Relaxed structures: LiAg2Sn

In LiAg2Sn, every Sn atom was replaced by Ga, Ge, Cd or Pb. Each began in the structure of LiAg2Sn, and the atoms and the lattice relaxed within its symmetry.

LiAg2Ga (Fm-3m), relaxed in PBE (VASP):
{"group": "Fm-3m", "cell": {"a": 6.377}, "sites": [["Ag", "8c", 0.25, 0.25, 0.25], ["Ga", "4b", 0, 0, 0.5], ["Li", "4a", 0, 0, 0]]}

LiAg2Pb (Fm-3m), unstable to distortion according to a learned potential, relaxed in PBE (VASP):
{"group": "Fm-3m", "cell": {"a": 6.878}, "sites": [["Ag", "8c", 0.25, 0.25, 0.25], ["Li", "4a", 0, 0, 0], ["Pb", "4b", 0, 0, 0.5]]}

LiAg2Pb (Fm-3m), held on the lattice of LiAg2Sn, relaxed in PBE (VASP):
{"group": "Fm-3m", "cell": {"a": 6.684}, "sites": [["Ag", "8c", 0.25, 0.25, 0.25], ["Li", "4a", 0, 0, 0], ["Pb", "4b", 0, 0, 0.5]]}
